Sr2CdPbS4 (P2/m)

This crystal was modelled from Sr2CaPbS4 (P2/m) by replacing Ca by Cd.

Our DFT code relaxed the cell in r2SCAN, with our DFT code's soft PAW datasets, plane waves to 500 eV, Gaussian smearing of 0.02 eV. That geometry also served for the hybrid HSE06 (our DFT code). A copy was also relaxed with PBEsol (our DFT code).

Computing times, on virtual CPUs of a shared AMD EPYC server
Method | k-points | One run
r2SCAN (our DFT code) | 4×7×4 | 57 s on 1 CPU
PBEsol (our DFT code) | 4×7×4 | 40 s on 1 CPU
mBEEF (VASP) | 4×7×4 | not given
GLLB-SC (GPAW) | 4×7×4 | not given
HSE06 (our DFT code) | 2×4×2 | 45 s on 1 CPU
DD-r2SCANH (our DFT code) | 2×4×2 | 75 s on 1 CPU
One run is the wall time to compute the 8-atom cell from scratch, at fixed geometry with those k-points, plus any analysis of its bands, orbitals and charges, which differs between methods. One run of DD-r2SCANH (our DFT code) leaves out the run for its permittivity.

Spin-orbit coupling is left out of the properties listed below, though the crystal holds Pb. The formation energy's elemental references include the S8 molecule.

Property | r2SCAN | HSE06 | PBEsol
Band gap (eV) | 1.88 | 2.27 | 1.34
Formation energy (eV/atom) | −1.550 | n/a | −1.334
Volume per atom (Å³) | 25.57 | n/a | 24.71
Mean static permittivity | 27.8 | n/a | 26.7
Bulk modulus (GPa) | n/a | n/a | 60
Harmonic-mean electron mass (m_e) | 0.289 | n/a | 0.256

In r2SCAN the gap is indirect; the valence edge is mainly S p; the conduction edge is mainly Cd s and Sr s.

At 0 K, r2SCAN finds no imaginary vibration at the zone centre.

data_Sr2CdPbS4
_symmetry_space_group_name_H-M 'P2/m'
_symmetry_Int_Tables_number 10
_cell_length_a 7.157
_cell_length_b 4.178
_cell_length_c 7.271
_cell_angle_alpha 90
_cell_angle_beta 109.83
_cell_angle_gamma 90
loop_
_atom_site_label
_atom_site_fract_x
_atom_site_fract_y
_atom_site_fract_z
S1 0.7334 0 0.2334
S2 0.2553 0.5 0.2423
Cd1 0.5 0.5 0
Sr1 0 0 0
Sr2 0 0.5 0.5
Pb1 0.5 0 0.5

Sr has 6 S at 2.94 to 3.04 Å; Cd has 6 S at 2.85 to 2.87 Å; Pb has 6 S at 2.95 to 2.96 Å.